Relaxed structures: In2Al3P3As2

Biaxial strain was applied to In2Al3P3As2 in the (0001) plane. Positive strain is tensile. Indices refer to the conventional cell of the ordered crystal (R3m). The atoms and the rest of the lattice relaxed, so that the only stress is the imposed one.

In2Al3P3As2 (R3m), relaxed in RPBE (SIESTA):
{"group": "R3m", "cell": {"a": 4.13, "c": 50.55}, "sites": [["Al", "3a", 0, 0, 0.6033], ["Al", "3a", 0, 0, 0.8007], ["Al", "3a", 0, 0, 0.9984], ["As", "3a", 0, 0, 0.2537], ["As", "3a", 0, 0, 0.4513], ["In", "3a", 0, 0, 0.2002], ["In", "3a", 0, 0, 0.3978], ["P", "3a", 0, 0, 0.0457], ["P", "3a", 0, 0, 0.6509], ["P", "3a", 0, 0, 0.848]]}

In2Al3P3As2 (R3m), +0.8% biaxial strain in the (0001) plane, relaxed in PBEsol (VASP):
{"group": "R3m", "cell": {"a": 4.077, "c": 49.209}, "sites": [["Al", "3a", 0, 0, 0.0016], ["Al", "3a", 0, 0, 0.1995], ["Al", "3a", 0, 0, 0.3972], ["As", "3a", 0, 0, 0.5487], ["As", "3a", 0, 0, 0.7465], ["In", "3a", 0, 0, 0.6021], ["In", "3a", 0, 0, 0.8], ["P", "3a", 0, 0, 0.1516], ["P", "3a", 0, 0, 0.349], ["P", "3a", 0, 0, 0.9537]]}

In2Al3P3As2 (R3m), +0.8% biaxial strain in the (0001) plane, relaxed in RPBE (SIESTA):
{"group": "R3m", "cell": {"a": 4.163, "c": 50.361}, "sites": [["Al", "3a", 0, 0, 0.6032], ["Al", "3a", 0, 0, 0.8007], ["Al", "3a", 0, 0, 0.9984], ["As", "3a", 0, 0, 0.2538], ["As", "3a", 0, 0, 0.4515], ["In", "3a", 0, 0, 0.2], ["In", "3a", 0, 0, 0.3977], ["P", "3a", 0, 0, 0.0458], ["P", "3a", 0, 0, 0.6509], ["P", "3a", 0, 0, 0.8481]]}

In2Al3P3As2 (R3m), +1.6% biaxial strain in the (0001) plane, relaxed in PBEsol (VASP):
{"group": "R3m", "cell": {"a": 4.11, "c": 48.99}, "sites": [["Al", "3a", 0, 0, 0.0017], ["Al", "3a", 0, 0, 0.1996], ["Al", "3a", 0, 0, 0.3973], ["As", "3a", 0, 0, 0.5485], ["As", "3a", 0, 0, 0.7464], ["In", "3a", 0, 0, 0.6023], ["In", "3a", 0, 0, 0.8002], ["P", "3a", 0, 0, 0.1515], ["P", "3a", 0, 0, 0.3489], ["P", "3a", 0, 0, 0.9536]]}

In2Al3P3As2 (R3m), +1.6% biaxial strain in the (0001) plane, relaxed in RPBE (SIESTA):
{"group": "R3m", "cell": {"a": 4.196, "c": 50.176}, "sites": [["Al", "3a", 0, 0, 0.6031], ["Al", "3a", 0, 0, 0.8006], ["Al", "3a", 0, 0, 0.9983], ["As", "3a", 0, 0, 0.2539], ["As", "3a", 0, 0, 0.4516], ["In", "3a", 0, 0, 0.1999], ["In", "3a", 0, 0, 0.3976], ["P", "3a", 0, 0, 0.0459], ["P", "3a", 0, 0, 0.651], ["P", "3a", 0, 0, 0.8482]]}

In2Al3P3As2 (R3m), +2.4% biaxial strain in the (0001) plane, relaxed in PBEsol (VASP):
{"group": "R3m", "cell": {"a": 4.142, "c": 48.78}, "sites": [["Al", "3a", 0, 0, 0.0017], ["Al", "3a", 0, 0, 0.1997], ["Al", "3a", 0, 0, 0.3975], ["As", "3a", 0, 0, 0.5484], ["As", "3a", 0, 0, 0.7463], ["In", "3a", 0, 0, 0.6024], ["In", "3a", 0, 0, 0.8003], ["P", "3a", 0, 0, 0.1514], ["P", "3a", 0, 0, 0.3488], ["P", "3a", 0, 0, 0.9534]]}

In2Al3P3As2 (R3m), +2.4% biaxial strain in the (0001) plane, relaxed in RPBE (SIESTA):
{"group": "R3m", "cell": {"a": 4.229, "c": 49.996}, "sites": [["Al", "3a", 0, 0, 0.0018], ["Al", "3a", 0, 0, 0.1995], ["Al", "3a", 0, 0, 0.397], ["As", "3a", 0, 0, 0.5483], ["As", "3a", 0, 0, 0.746], ["In", "3a", 0, 0, 0.6026], ["In", "3a", 0, 0, 0.8003], ["P", "3a", 0, 0, 0.1517], ["P", "3a", 0, 0, 0.3489], ["P", "3a", 0, 0, 0.9539]]}

In2Al3P3As2 (R3m), +2.4% biaxial strain in the (0001) plane, other dimensions held, relaxed in PBEsol (VASP):
{"group": "R3m", "cell": {"a": 4.142, "c": 49.433}, "sites": [["Al", "3a", 0, 0, 0.0016], ["Al", "3a", 0, 0, 0.1995], ["Al", "3a", 0, 0, 0.3973], ["As", "3a", 0, 0, 0.5486], ["As", "3a", 0, 0, 0.7465], ["In", "3a", 0, 0, 0.6023], ["In", "3a", 0, 0, 0.8002], ["P", "3a", 0, 0, 0.1515], ["P", "3a", 0, 0, 0.3489], ["P", "3a", 0, 0, 0.9536]]}

In2Al3P3As2 (R3m), +2.4% biaxial strain in the (0001) plane, other dimensions held, relaxed in RPBE (SIESTA):
{"group": "R3m", "cell": {"a": 4.229, "c": 50.546}, "sites": [["Al", "3a", 0, 0, 0.0016], ["Al", "3a", 0, 0, 0.1994], ["Al", "3a", 0, 0, 0.3969], ["As", "3a", 0, 0, 0.5484], ["As", "3a", 0, 0, 0.7461], ["In", "3a", 0, 0, 0.6025], ["In", "3a", 0, 0, 0.8001], ["P", "3a", 0, 0, 0.1518], ["P", "3a", 0, 0, 0.349], ["P", "3a", 0, 0, 0.9541]]}
